Relaxed structures: Sr2NCl

The amount of O in Sr2NCl was varied, by putting it in place of one N atom in cells of 28 and 16 atoms. In each cell the atoms and the lattice relaxed.

O substituting for N in Sr2NCl (R-3m), 14.3% O, relaxed in PBE (GPAW):
{"group": "R-3", "cell": {"a": 10.331, "c": 21.184}, "sites": [["Cl", "3b", 0, 0, 0.5], ["Cl", "18f", 0.0461, 0.8099, 0.1663], ["N", "18f", 0.0512, 0.8087, 0.6666], ["O", "3a", 0, 0, 0], ["Sr", "6c", 0, 0, 0.2699], ["Sr", "18f", 0.0479, 0.8094, 0.3977], ["Sr", "18f", 0.0481, 0.8065, 0.9358]]}

O substituting for N in Sr2NCl (R-3m), 25% O, relaxed in PBE (GPAW):
{"group": "R-3m", "cell": {"a": 7.788, "c": 21.093}, "sites": [["Cl", "3a", 0, 0, 0], ["Cl", "9e", 0, 0.5, 0], ["N", "9d", 0, 0.5, 0.5], ["O", "3b", 0, 0, 0.5], ["Sr", "6c", 0, 0, 0.2319], ["Sr", "18h", 0.0046, 0.5023, 0.7689]]}
